Relaxed structures from a DFT study of interstitial F in HfO2 (Pca21)

They can include metastable forms and reference structures, such as a clean host or a free molecule. Learned potentials proposed many of the starting structures, and made any amorphous part.

A periodic cell (FHf32O64, charge +1), relaxed in HSE06:
97
Lattice="10.4923 0 0 5.2462 -10.0601 0 5.2462 0 -10.1175" pbc="T T T"
Hf 18.533 -6.215 -10.102
Hf 10.661 -3.889 -10.113
Hf 15.887 -3.874 -10.116
O 14.588 -9.934 -8.892
O 19.808 -9.851 -8.893
O 17.14 -5.221 -8.851
O 11.927 -0.198 -8.869
O 6.666 -0.07 -8.899
F 11.032 -7.608 -8.821
O 11.91 -5.218 -8.823
O 14.516 -4.871 -8.848
O 9.272 -4.839 -8.844
O 13.81 -7.276 -8.351
O 16.444 -7.898 -8.328
O 11.206 -2.878 -8.318
O 5.959 -2.833 -8.324
O 13.836 -2.16 -8.314
O 8.564 -2.144 -8.292
O 8.591 -7.187 -8.25
Hf 13.128 -9.042 -7.644
Hf 18.183 -8.885 -7.604
Hf 15.57 -6.215 -7.598
Hf 7.69 -3.854 -7.603
Hf 12.957 -3.85 -7.603
Hf 5.093 -1.152 -7.598
Hf 10.38 -1.214 -7.589
Hf 10.293 -6.157 -7.468
O 11.695 -7.788 -6.796
O 9.107 -9.842 -6.35
O 14.387 -9.888 -6.34
O 6.46 -5.223 -6.331
O 11.738 -5.193 -6.278
O 9.095 -4.823 -6.327
O 14.374 -4.779 -6.332
O 6.539 -0.222 -6.338
O 11.732 -0.19 -6.344
O 7.145 -7.885 -5.79
O 14.984 -7.197 -5.816
O 7.183 -2.885 -5.777
O 12.413 -2.853 -5.788
O 9.802 -2.163 -5.769
O 4.564 -2.127 -5.782
O 12.412 -7.881 -5.552
O 9.737 -7.136 -5.628
Hf 15.918 -8.877 -5.067
Hf 5.445 -3.822 -5.066
Hf 8.034 -1.186 -5.056
Hf 13.281 -1.177 -5.072
Hf 10.599 -8.92 -5.049
Hf 8.001 -6.192 -5.032
Hf 13.351 -6.039 -5.019
Hf 10.659 -3.845 -5.027
O 9.254 -9.876 -3.812
O 14.497 -9.869 -3.83
O 6.625 -5.21 -3.781
O 11.9 -5.206 -3.766
O 9.257 -4.826 -3.785
O 14.523 -4.809 -3.788
O 6.629 -0.184 -3.815
O 11.88 -0.195 -3.83
O 5.928 -7.905 -3.269
O 13.798 -7.196 -3.323
O 5.95 -2.854 -3.252
O 3.311 -2.167 -3.253
O 8.554 -2.183 -3.259
O 11.143 -7.928 -3.197
O 8.524 -7.181 -3.216
O 11.196 -2.87 -3.242
Hf 7.695 -8.897 -2.552
Hf 12.919 -8.867 -2.552
Hf 10.296 -1.196 -2.581
Hf 5.058 -6.221 -2.531
Hf 10.296 -6.212 -2.525
Hf 7.689 -3.87 -2.517
Hf 12.935 -3.845 -2.489
Hf 5.069 -1.181 -2.532
O 9.076 -9.885 -1.28
O 14.311 -9.908 -1.32
O 6.438 -5.25 -1.252
O 11.69 -5.234 -1.251
O 3.828 -4.866 -1.257
O 9.059 -4.859 -1.252
O 1.218 -0.259 -1.321
O 6.464 -0.208 -1.281
O 7.137 -7.923 -0.788
O 4.453 -7.272 -0.843
O 12.41 -7.904 -0.716
O 9.771 -7.211 -0.721
O 1.916 -2.886 -0.696
O 7.156 -2.88 -0.711
O 4.528 -2.198 -0.733
O 9.784 -2.184 -0.743
Hf 5.363 -8.968 -0.185
Hf 10.678 -8.89 -0.036
Hf 8.01 -6.246 -0.006
Hf 2.807 -1.203 -0.023
Hf 8.038 -1.197 -0.015

A periodic cell (FHf32O64, net moment 1 μB), relaxed in HSE06:
97
Lattice="10.4923 0 0 5.2462 -10.0601 0 5.2462 0 -10.1175" pbc="T T T"
Hf 13.207 -6.247 -10.099
Hf 18.543 -6.21 -10.111
Hf 10.666 -3.863 -10.084
Hf 15.897 -3.871 -10.109
Hf 8.047 -1.178 -10.116
F 11.094 -7.234 -9.147
O 14.552 -9.896 -8.856
O 19.812 -9.821 -8.896
O 11.92 -0.188 -8.865
O 6.652 -0.013 -8.883
O 17.164 -5.221 -8.849
O 11.984 -5.076 -8.838
O 9.287 -4.854 -8.847
O 14.555 -4.863 -8.839
O 16.434 -7.898 -8.305
O 8.615 -7.215 -8.259
O 13.729 -7.224 -8.274
O 5.976 -2.82 -8.325
O 11.209 -2.833 -8.294
O 8.564 -2.15 -8.295
O 13.846 -2.137 -8.324
Hf 18.19 -8.897 -7.599
Hf 15.572 -6.207 -7.59
Hf 7.706 -3.86 -7.592
Hf 12.991 -3.816 -7.583
Hf 10.353 -1.185 -7.582
Hf 5.106 -1.132 -7.605
Hf 13.052 -8.969 -7.521
Hf 10.304 -6.211 -7.46
O 11.191 -8.125 -7.102
O 9.11 -9.866 -6.349
O 14.388 -9.9 -6.308
O 6.462 -5.232 -6.333
O 11.752 -5.248 -6.3
O 9.101 -4.84 -6.328
O 14.365 -4.814 -6.325
O 6.563 -0.342 -6.307
O 11.738 -0.198 -6.339
O 7.182 -7.902 -5.78
O 15.034 -7.2 -5.804
O 12.416 -2.874 -5.761
O 4.551 -2.166 -5.809
O 9.804 -2.183 -5.763
O 7.202 -2.928 -5.746
O 12.553 -7.999 -5.582
O 9.777 -7.077 -5.534
Hf 10.674 -8.887 -5.09
Hf 15.923 -8.889 -5.06
Hf 5.433 -3.839 -5.064
Hf 13.303 -1.181 -5.066
Hf 8.007 -6.196 -5.018
Hf 13.321 -6.126 -5.043
Hf 10.666 -3.875 -5.037
Hf 8.046 -1.212 -5.033
O 9.279 -9.876 -3.825
O 14.524 -9.885 -3.807
O 6.626 -5.213 -3.775
O 11.898 -5.22 -3.778
O 9.254 -4.814 -3.77
O 14.512 -4.827 -3.802
O 6.652 -0.177 -3.795
O 11.893 -0.211 -3.827
O 5.942 -7.902 -3.287
O 13.802 -7.194 -3.32
O 5.945 -2.851 -3.256
O 3.323 -2.17 -3.252
O 11.163 -7.911 -3.199
O 8.525 -7.171 -3.194
O 11.194 -2.884 -3.244
O 8.559 -2.187 -3.225
Hf 7.711 -8.903 -2.573
Hf 10.31 -1.207 -2.564
Hf 12.932 -8.852 -2.541
Hf 5.048 -6.219 -2.548
Hf 10.287 -6.219 -2.513
Hf 7.682 -3.873 -2.503
Hf 12.94 -3.851 -2.504
Hf 5.08 -1.167 -2.533
O 9.079 -9.882 -1.278
O 14.318 -9.915 -1.308
O 11.689 -5.229 -1.253
O 3.824 -4.861 -1.26
O 1.213 -0.246 -1.308
O 6.461 -0.192 -1.271
O 6.412 -5.251 -1.238
O 9.039 -4.863 -1.238
O 4.388 -7.318 -0.929
O 7.166 -7.937 -0.838
O 12.385 -7.894 -0.701
O 9.759 -7.199 -0.678
O 1.923 -2.869 -0.706
O 7.148 -2.854 -0.724
O 4.53 -2.171 -0.712
O 9.785 -2.186 -0.728
Hf 5.377 -8.935 -0.183
Hf 10.66 -8.887 -0.015
Hf 8.035 -1.184 -0.017

A periodic cell (FHf32O64, charge -1), relaxed in HSE06:
97
Lattice="10.4923 0 0 5.2462 -10.0601 0 5.2462 0 -10.1175" pbc="T T T"
Hf 10.695 -8.894 -10.055
Hf 13.254 -6.298 -10.094
Hf 18.504 -6.215 -10.095
Hf 15.897 -3.86 -10.095
Hf 10.614 -3.823 -10.094
Hf 8.039 -1.147 -10.108
F 12.891 -8.538 -9.718
O 19.787 -9.868 -8.869
O 11.878 -5.266 -8.862
O 14.508 -4.843 -8.856
O 11.927 -0.201 -8.865
O 14.593 -9.965 -8.84
O 17.134 -5.235 -8.839
O 9.258 -4.844 -8.832
O 6.592 -0.351 -8.789
O 16.419 -7.909 -8.319
O 8.545 -7.187 -8.281
O 5.926 -2.924 -8.272
O 11.214 -2.896 -8.286
O 8.591 -2.22 -8.323
O 13.825 -2.183 -8.302
O 11.125 -7.935 -8.217
O 13.803 -7.1 -8.142
Hf 12.936 -8.896 -7.593
Hf 18.199 -8.892 -7.598
Hf 10.313 -6.194 -7.572
Hf 15.571 -6.205 -7.568
Hf 7.691 -3.867 -7.572
Hf 12.959 -3.903 -7.591
Hf 5.076 -1.205 -7.565
Hf 10.339 -1.225 -7.573
O 9.084 -9.894 -6.343
O 14.318 -9.904 -6.347
O 6.469 -5.233 -6.291
O 11.721 -5.232 -6.316
O 9.092 -4.844 -6.307
O 14.348 -4.834 -6.292
O 6.462 -0.182 -6.304
O 11.725 -0.225 -6.349
O 7.18 -7.908 -5.828
O 9.802 -7.199 -5.79
O 15.05 -7.214 -5.78
O 7.177 -2.865 -5.776
O 12.422 -2.879 -5.784
O 9.798 -2.185 -5.759
O 12.44 -7.907 -5.74
O 4.561 -2.191 -5.749
Hf 10.674 -8.872 -5.057
Hf 15.901 -8.922 -5.129
Hf 8.048 -6.221 -5.061
Hf 13.306 -1.204 -5.069
Hf 13.343 -6.226 -5.014
Hf 5.428 -3.886 -5.007
Hf 10.687 -3.871 -5.037
Hf 8.036 -1.186 -5.044
O 9.288 -9.895 -3.829
O 14.538 -9.887 -3.815
O 6.723 -5.231 -3.756
O 11.937 -5.231 -3.776
O 9.313 -4.848 -3.773
O 6.665 -0.185 -3.789
O 11.907 -0.226 -3.813
O 14.584 -4.881 -3.749
O 5.946 -7.916 -3.46
O 8.654 -7.259 -3.355
O 5.978 -2.835 -3.258
O 3.341 -2.198 -3.257
O 11.219 -7.889 -3.242
O 13.867 -7.22 -3.196
O 11.214 -2.868 -3.24
O 8.59 -2.163 -3.231
Hf 7.667 -8.864 -2.613
Hf 12.958 -8.889 -2.526
Hf 10.311 -6.215 -2.518
Hf 12.976 -3.88 -2.504
Hf 7.692 -3.846 -2.484
Hf 5.073 -1.164 -2.543
Hf 10.335 -1.175 -2.534
Hf 5.216 -6.332 -2.404
O 9.073 -9.86 -1.308
O 14.348 -9.871 -1.272
O 6.871 -7.406 -1.329
O 6.367 -5.025 -1.261
O 6.463 -0.197 -1.27
O 1.23 -0.105 -1.264
O 11.667 -5.215 -1.248
O 3.791 -4.878 -1.224
O 9.027 -4.906 -1.244
O 12.382 -7.896 -0.721
O 9.734 -7.247 -0.714
O 1.913 -2.84 -0.71
O 7.164 -2.814 -0.689
O 4.523 -2.158 -0.743
O 9.8 -2.181 -0.732
O 4.496 -7.238 -0.619
Hf 10.661 -8.926 -0.002
Hf 8.056 -1.166 0.001

A periodic cell (FHf32O64, charge +1), relaxed in DD-RSH-CAM:
97
Lattice="10.4923 0 0 5.2462 -10.0601 0 5.2462 0 -10.1175" pbc="T T T"
Hf 18.528 -6.215 -10.097
Hf 10.659 -3.884 -10.107
Hf 15.885 -3.869 -10.11
O 14.592 -9.941 -8.881
O 19.816 -9.867 -8.887
O 11.935 -0.186 -8.864
O 6.679 -0.058 -8.894
F 11.031 -7.595 -8.825
O 11.919 -5.208 -8.825
O 17.148 -5.208 -8.849
O 14.526 -4.882 -8.846
O 9.28 -4.849 -8.843
O 13.818 -7.286 -8.365
O 16.453 -7.889 -8.336
O 8.595 -7.195 -8.262
O 11.218 -2.869 -8.33
O 5.971 -2.824 -8.335
O 8.575 -2.155 -8.304
O 13.845 -2.172 -8.326
Hf 13.134 -9.039 -7.637
Hf 18.184 -8.882 -7.593
Hf 15.573 -6.217 -7.59
Hf 7.695 -3.851 -7.596
Hf 12.959 -3.85 -7.597
Hf 5.095 -1.159 -7.588
Hf 10.383 -1.219 -7.58
Hf 10.293 -6.162 -7.468
O 11.703 -7.782 -6.796
O 9.1 -9.855 -6.343
O 14.379 -9.901 -6.334
O 6.453 -5.213 -6.329
O 11.727 -5.186 -6.277
O 9.088 -4.839 -6.328
O 14.363 -4.795 -6.327
O 6.531 -0.213 -6.333
O 11.723 -0.18 -6.339
O 7.131 -7.877 -5.799
O 14.973 -7.21 -5.829
O 7.171 -2.877 -5.787
O 12.402 -2.844 -5.801
O 9.79 -2.174 -5.78
O 4.551 -2.139 -5.792
O 9.726 -7.152 -5.652
O 12.398 -7.879 -5.559
Hf 15.914 -8.876 -5.057
Hf 5.442 -3.823 -5.06
Hf 13.277 -1.181 -5.062
Hf 10.596 -8.92 -5.044
Hf 8.002 -6.198 -5.028
Hf 13.346 -6.049 -5.012
Hf 10.656 -3.844 -5.023
Hf 8.029 -1.19 -5.048
O 9.265 -9.887 -3.807
O 14.507 -9.883 -3.824
O 6.637 -5.199 -3.78
O 11.91 -5.192 -3.765
O 9.268 -4.84 -3.784
O 14.532 -4.826 -3.788
O 6.639 -0.173 -3.811
O 11.892 -0.182 -3.825
O 5.938 -7.893 -3.28
O 13.809 -7.203 -3.327
O 11.207 -2.859 -3.256
O 5.961 -2.844 -3.263
O 3.323 -2.176 -3.263
O 8.568 -2.192 -3.269
O 11.153 -7.919 -3.211
O 8.537 -7.191 -3.228
Hf 10.3 -1.198 -2.571
Hf 7.697 -8.893 -2.542
Hf 12.922 -8.864 -2.543
Hf 5.064 -6.222 -2.523
Hf 10.301 -6.215 -2.518
Hf 7.693 -3.867 -2.513
Hf 12.94 -3.842 -2.485
Hf 5.073 -1.183 -2.524
O 9.067 -9.897 -1.275
O 14.308 -9.911 -1.31
O 6.432 -5.236 -1.25
O 11.68 -5.218 -1.251
O 3.82 -4.875 -1.255
O 9.052 -4.869 -1.252
O 1.205 -0.24 -1.315
O 6.455 -0.193 -1.276
O 7.124 -7.91 -0.794
O 4.445 -7.278 -0.847
O 9.773 -2.192 -0.753
O 12.397 -7.893 -0.725
O 9.761 -7.22 -0.733
O 1.906 -2.873 -0.71
O 7.146 -2.868 -0.725
O 4.518 -2.205 -0.742
Hf 5.358 -8.961 -0.171
Hf 10.674 -8.886 -0.026
Hf 8.01 -6.245 -0.002
Hf 2.804 -1.204 -0.015
Hf 8.035 -1.198 -0.007

A periodic cell (FHf32O64, net moment 1 μB), relaxed in DD-RSH-CAM:
97
Lattice="10.4923 0 0 5.2462 -10.0601 0 5.2462 0 -10.1175" pbc="T T T"
Hf 13.207 -6.25 -10.094
Hf 18.536 -6.212 -10.104
Hf 10.665 -3.857 -10.079
Hf 15.895 -3.867 -10.104
Hf 8.046 -1.178 -10.108
F 11.086 -7.23 -9.144
O 19.818 -9.836 -8.891
O 11.929 -0.176 -8.861
O 6.663 -0.006 -8.879
O 14.56 -9.906 -8.849
O 17.17 -5.207 -8.847
O 11.989 -5.069 -8.842
O 9.295 -4.863 -8.845
O 14.562 -4.875 -8.838
O 16.444 -7.89 -8.314
O 8.621 -7.222 -8.27
O 13.735 -7.234 -8.288
O 5.984 -2.812 -8.334
O 11.219 -2.825 -8.306
O 8.575 -2.16 -8.304
O 13.855 -2.15 -8.333
Hf 18.192 -8.895 -7.587
Hf 15.573 -6.212 -7.581
Hf 7.708 -3.855 -7.584
Hf 12.992 -3.817 -7.576
Hf 10.356 -1.188 -7.571
Hf 5.108 -1.134 -7.593
Hf 13.056 -8.969 -7.51
Hf 10.301 -6.214 -7.457
O 11.197 -8.124 -7.107
O 9.106 -9.875 -6.344
O 14.384 -9.911 -6.303
O 6.454 -5.222 -6.331
O 11.738 -5.237 -6.302
O 9.094 -4.851 -6.33
O 14.355 -4.828 -6.322
O 6.558 -0.338 -6.302
O 11.732 -0.189 -6.335
O 7.171 -7.894 -5.788
O 15.027 -7.211 -5.813
O 7.189 -2.921 -5.754
O 12.406 -2.864 -5.772
O 4.54 -2.177 -5.817
O 9.793 -2.194 -5.772
O 12.539 -7.992 -5.596
O 9.761 -7.087 -5.552
Hf 10.68 -8.884 -5.092
Hf 15.92 -8.889 -5.054
Hf 5.428 -3.84 -5.057
Hf 13.3 -1.182 -5.059
Hf 8.005 -6.2 -5.012
Hf 13.314 -6.138 -5.041
Hf 10.665 -3.871 -5.031
Hf 8.041 -1.21 -5.029
O 9.29 -9.885 -3.823
O 14.532 -9.896 -3.803
O 6.634 -5.201 -3.773
O 11.906 -5.209 -3.778
O 9.262 -4.828 -3.771
O 14.518 -4.843 -3.801
O 6.659 -0.168 -3.79
O 11.903 -0.199 -3.822
O 5.951 -7.892 -3.296
O 13.816 -7.201 -3.322
O 11.204 -2.872 -3.254
O 5.954 -2.842 -3.265
O 3.334 -2.178 -3.261
O 11.172 -7.901 -3.21
O 8.536 -7.18 -3.203
O 8.57 -2.194 -3.236
Hf 7.714 -8.901 -2.564
Hf 10.311 -1.208 -2.555
Hf 12.935 -8.851 -2.534
Hf 5.054 -6.22 -2.542
Hf 10.29 -6.219 -2.507
Hf 7.688 -3.869 -2.502
Hf 12.942 -3.848 -2.502
Hf 5.084 -1.168 -2.525
O 9.072 -9.891 -1.274
O 14.315 -9.918 -1.3
O 11.682 -5.215 -1.253
O 3.817 -4.873 -1.257
O 1.202 -0.23 -1.304
O 6.454 -0.18 -1.266
O 6.409 -5.237 -1.236
O 9.031 -4.873 -1.237
O 4.384 -7.321 -0.93
O 7.151 -7.926 -0.844
O 12.375 -7.884 -0.711
O 9.751 -7.209 -0.69
O 1.914 -2.858 -0.718
O 7.14 -2.845 -0.736
O 4.521 -2.178 -0.722
O 9.776 -2.195 -0.738
Hf 5.372 -8.93 -0.167
Hf 10.659 -8.884 -0.005
Hf 8.035 -1.185 -0.01

A periodic cell (FHf32O64, charge -1), relaxed in DD-RSH-CAM:
97
Lattice="10.4923 0 0 5.2462 -10.0601 0 5.2462 0 -10.1175" pbc="T T T"
Hf 15.906 -8.924 -10.112
Hf 13.255 -6.303 -10.084
Hf 18.503 -6.22 -10.089
Hf 15.895 -3.859 -10.088
Hf 10.613 -3.822 -10.087
Hf 8.036 -1.15 -10.102
Hf 13.299 -1.17 -10.109
Hf 10.692 -8.895 -10.045
F 12.887 -8.54 -9.715
O 19.793 -9.878 -8.867
O 11.886 -5.256 -8.862
O 14.515 -4.853 -8.854
O 11.933 -0.189 -8.863
O 14.595 -9.973 -8.843
O 17.141 -5.226 -8.838
O 9.266 -4.855 -8.831
O 6.595 -0.344 -8.783
O 16.427 -7.901 -8.328
O 8.554 -7.196 -8.29
O 5.937 -2.917 -8.28
O 11.223 -2.885 -8.296
O 8.6 -2.227 -8.333
O 13.836 -2.19 -8.311
O 11.134 -7.924 -8.228
O 13.816 -7.107 -8.151
Hf 12.936 -8.89 -7.591
Hf 18.201 -8.891 -7.591
Hf 10.315 -6.194 -7.565
Hf 15.574 -6.206 -7.561
Hf 7.694 -3.866 -7.566
Hf 12.96 -3.899 -7.585
Hf 5.08 -1.206 -7.56
Hf 10.339 -1.224 -7.566
O 9.076 -9.905 -6.341
O 14.31 -9.91 -6.347
O 6.462 -5.221 -6.288
O 11.712 -5.218 -6.316
O 9.083 -4.855 -6.305
O 14.34 -4.846 -6.293
O 6.452 -0.17 -6.302
O 11.715 -0.212 -6.345
O 7.171 -7.898 -5.837
O 12.431 -7.896 -5.751
O 9.793 -7.209 -5.798
O 15.042 -7.221 -5.787
O 7.167 -2.854 -5.786
O 12.414 -2.869 -5.794
O 4.551 -2.198 -5.758
O 9.788 -2.193 -5.769
Hf 15.898 -8.919 -5.119
Hf 8.045 -6.223 -5.055
Hf 13.303 -1.204 -5.06
Hf 10.674 -8.87 -5.05
Hf 13.341 -6.227 -5.007
Hf 5.423 -3.883 -5.003
Hf 10.685 -3.868 -5.032
Hf 8.034 -1.184 -5.04
O 9.297 -9.904 -3.825
O 14.546 -9.899 -3.812
O 6.73 -5.219 -3.755
O 11.945 -5.218 -3.776
O 9.322 -4.862 -3.772
O 6.673 -0.174 -3.786
O 11.916 -0.213 -3.806
O 14.592 -4.891 -3.749
O 5.961 -7.906 -3.464
O 8.661 -7.266 -3.359
O 11.229 -7.879 -3.251
O 11.223 -2.859 -3.251
O 5.988 -2.828 -3.268
O 3.351 -2.207 -3.265
O 13.876 -7.231 -3.207
O 8.6 -2.172 -3.243
Hf 7.671 -8.86 -2.6
Hf 12.958 -8.888 -2.518
Hf 10.315 -6.217 -2.512
Hf 12.979 -3.879 -2.499
Hf 7.695 -3.842 -2.478
Hf 5.075 -1.168 -2.536
Hf 10.336 -1.179 -2.527
Hf 5.218 -6.335 -2.399
O 9.067 -9.874 -1.304
O 14.338 -9.887 -1.271
O 6.872 -7.404 -1.321
O 6.36 -5.019 -1.264
O 6.453 -0.186 -1.268
O 1.222 -0.094 -1.258
O 11.66 -5.204 -1.247
O 3.786 -4.89 -1.223
O 9.018 -4.918 -1.243
O 4.513 -2.169 -0.751
O 12.372 -7.887 -0.731
O 9.724 -7.257 -0.724
O 1.905 -2.833 -0.72
O 7.155 -2.806 -0.701
O 9.791 -2.191 -0.739
O 4.489 -7.25 -0.63

A periodic cell (FHf32O64, charge -1), relaxed in HSE06:
97
Lattice="10.4923 0 0 5.2462 -10.0601 0 5.2462 0 -10.1175" pbc="T T T"
Hf 15.877 -8.878 -10.097
Hf 10.626 -8.793 -10.091
Hf 18.565 -6.198 -10.054
Hf 10.658 -3.886 -10.111
Hf 15.923 -3.866 -10.116
Hf 8.027 -1.169 -10.096
Hf 13.237 -1.21 -10.089
F 10.271 -6.55 -9.718
O 19.744 -9.824 -8.863
O 17.163 -5.223 -8.871
O 14.546 -4.828 -8.864
O 6.637 -0.185 -8.859
O 14.507 -9.856 -8.839
O 11.97 -5.124 -8.841
O 9.213 -4.679 -8.79
O 11.881 -0.184 -8.834
O 16.414 -7.905 -8.281
O 13.796 -7.18 -8.317
O 5.955 -2.847 -8.302
O 11.212 -2.813 -8.324
O 8.551 -2.105 -8.269
O 13.838 -2.134 -8.282
O 8.504 -7.156 -8.215
O 11.179 -7.99 -8.139
Hf 12.947 -8.886 -7.568
Hf 18.182 -8.898 -7.572
Hf 10.314 -6.191 -7.592
Hf 15.578 -6.194 -7.601
Hf 7.697 -3.827 -7.568
Hf 12.962 -3.806 -7.569
Hf 10.317 -1.159 -7.573
Hf 5.091 -1.125 -7.593
O 9.099 -9.858 -6.317
O 14.337 -9.858 -6.291
O 6.465 -5.198 -6.342
O 11.696 -5.186 -6.349
O 9.082 -4.847 -6.305
O 14.35 -4.805 -6.348
O 6.48 -0.197 -6.294
O 11.717 -0.185 -6.306
O 7.18 -7.891 -5.788
O 12.425 -7.878 -5.779
O 15.05 -7.181 -5.83
O 12.419 -2.845 -5.754
O 9.798 -2.164 -5.776
O 4.555 -2.15 -5.784
O 9.817 -7.185 -5.741
O 7.185 -2.841 -5.748
Hf 15.914 -8.871 -5.064
Hf 8.054 -6.217 -5.056
Hf 13.277 -6.166 -5.132
Hf 5.435 -3.83 -5.068
Hf 10.718 -8.869 -5.014
Hf 10.657 -3.85 -5.047
Hf 13.311 -1.158 -5.038
Hf 8.048 -1.142 -5.008
O 9.311 -9.86 -3.776
O 14.59 -9.859 -3.752
O 6.666 -5.197 -3.828
O 11.915 -5.202 -3.814
O 9.287 -4.844 -3.787
O 14.527 -4.804 -3.812
O 11.934 -0.18 -3.775
O 6.718 -0.148 -3.748
O 13.814 -7.173 -3.462
O 6.031 -7.834 -3.354
O 5.964 -2.833 -3.256
O 8.604 -2.193 -3.258
O 11.244 -7.871 -3.198
O 8.597 -7.201 -3.24
O 11.214 -2.869 -3.234
O 3.346 -2.16 -3.239
Hf 5.045 -6.224 -2.615
Hf 7.692 -8.875 -2.519
Hf 10.336 -6.2 -2.527
Hf 7.696 -3.866 -2.544
Hf 12.958 -3.854 -2.533
Hf 10.322 -1.187 -2.485
Hf 5.111 -1.146 -2.507
Hf 13.082 -8.754 -2.405
O 14.74 -7.683 -1.329
O 6.453 -5.232 -1.308
O 11.728 -5.22 -1.272
O 3.852 -4.928 -1.264
O 9.085 -4.833 -1.271
O 8.993 -0.004 -1.262
O 9.044 -9.877 -1.25
O 6.422 -0.152 -1.225
O 1.158 -0.122 -1.243
O 7.108 -7.845 -0.713
O 9.759 -7.193 -0.722
O 1.931 -2.85 -0.728
O 7.145 -2.874 -0.741
O 4.538 -2.188 -0.711
O 9.787 -2.214 -0.69
O 12.363 -7.854 -0.616
Hf 8.04 -6.164 -0.001

A periodic cell (FHf32O64, charge -1), relaxed in DD-RSH-CAM:
97
Lattice="10.4923 0 0 5.2462 -10.0601 0 5.2462 0 -10.1175" pbc="T T T"
Hf 15.881 -8.87 -10.089
Hf 10.632 -8.787 -10.084
Hf 13.283 -6.166 -10.112
Hf 10.659 -3.88 -10.102
Hf 15.923 -3.86 -10.108
Hf 8.025 -1.172 -10.088
Hf 13.235 -1.208 -10.087
Hf 18.561 -6.195 -10.046
F 10.264 -6.55 -9.715
O 19.755 -9.834 -8.862
O 17.17 -5.212 -8.867
O 14.557 -4.841 -8.863
O 6.645 -0.177 -8.854
O 14.518 -9.865 -8.838
O 11.972 -5.118 -8.842
O 9.219 -4.686 -8.783
O 11.889 -0.175 -8.831
O 16.423 -7.894 -8.29
O 13.804 -7.189 -8.328
O 5.967 -2.839 -8.311
O 11.223 -2.803 -8.333
O 8.56 -2.113 -8.28
O 13.846 -2.145 -8.295
O 11.192 -7.983 -8.151
O 8.511 -7.166 -8.228
Hf 12.951 -8.884 -7.561
Hf 18.185 -8.896 -7.565
Hf 10.312 -6.2 -7.591
Hf 15.577 -6.199 -7.59
Hf 7.703 -3.825 -7.56
Hf 12.962 -3.807 -7.566
Hf 10.317 -1.165 -7.566
Hf 5.091 -1.131 -7.585
O 9.089 -9.872 -6.316
O 14.332 -9.869 -6.288
O 6.452 -5.185 -6.342
O 11.687 -5.18 -6.347
O 9.075 -4.86 -6.302
O 14.338 -4.818 -6.344
O 6.471 -0.184 -6.293
O 11.706 -0.175 -6.305
O 7.17 -7.882 -5.799
O 12.419 -7.87 -5.787
O 9.808 -7.195 -5.751
O 15.04 -7.192 -5.837
O 7.174 -2.832 -5.758
O 12.411 -2.837 -5.769
O 4.545 -2.161 -5.794
O 9.79 -2.175 -5.786
Hf 15.914 -8.867 -5.055
Hf 13.275 -6.171 -5.119
Hf 5.434 -3.825 -5.06
Hf 10.719 -8.863 -5.007
Hf 8.05 -6.22 -5.05
Hf 10.657 -3.846 -5.04
Hf 13.308 -1.162 -5.032
Hf 8.045 -1.147 -5.003
O 9.322 -9.872 -3.776
O 14.599 -9.871 -3.755
O 6.674 -5.186 -3.825
O 11.923 -5.191 -3.812
O 9.297 -4.856 -3.786
O 14.539 -4.817 -3.806
O 11.945 -0.168 -3.772
O 6.723 -0.139 -3.749
O 13.83 -7.184 -3.463
O 6.038 -7.824 -3.359
O 8.606 -7.211 -3.251
O 5.974 -2.824 -3.265
O 3.354 -2.171 -3.251
O 8.611 -2.203 -3.268
O 11.254 -7.858 -3.207
O 11.223 -2.859 -3.243
Hf 5.047 -6.23 -2.599
Hf 7.692 -8.873 -2.512
Hf 10.335 -6.203 -2.518
Hf 7.698 -3.863 -2.536
Hf 12.96 -3.851 -2.527
Hf 5.109 -1.152 -2.498
Hf 10.318 -1.188 -2.478
Hf 13.087 -8.755 -2.399
O 14.741 -7.686 -1.321
O 6.444 -5.217 -1.304
O 11.715 -5.204 -1.271
O 3.845 -4.936 -1.258
O 9.077 -4.844 -1.267
O 8.983 -0.012 -1.264
O 9.037 -9.886 -1.247
O 1.148 -0.112 -1.243
O 6.409 -0.14 -1.223
O 7.136 -2.861 -0.751
O 7.101 -7.833 -0.724
O 9.749 -7.203 -0.731
O 1.921 -2.839 -0.74
O 4.528 -2.198 -0.719
O 9.778 -2.224 -0.7
O 12.358 -7.84 -0.63
